Relaxed structures: TaOBr2I

In TaOBr2I, a fraction x of the Ta atoms was replaced by V. Every composition used one cell of 10 atoms with 2 of these sites, and the atoms and the lattice relaxed.

TaOBr2I (C2/m), relaxed in r2SCAN+D3(BJ) (VASP):
{"group": "C2/m", "cell": {"a": 13.729, "b": 3.837, "c": 11.836, "beta": 116.85}, "sites": [["Br", "4i", 0.1042, 0.5, 0.953], ["Br", "4i", 0.1877, 0, 0.7277], ["I", "4i", 0.0968, 0.5, 0.4006], ["O", "4i", 0.1031, 0, 0.1727], ["Ta", "4i", 0.1142, 0.5, 0.1868]]}

VOBr2I (C2/m), unstable to distortion according to a learned potential, relaxed in rev-vdW-DF2 (VASP):
{"group": "C2/m", "cell": {"a": 13.35, "b": 3.602, "c": 11.5, "beta": 117.78}, "sites": [["Br", "4i", 0.1014, 0.5, 0.953], ["Br", "4i", 0.1869, 0, 0.7291], ["I", "4i", 0.1004, 0.5, 0.4052], ["O", "4i", 0.1095, 0, 0.1838], ["V", "4i", 0.1147, 0.5, 0.1892]]}
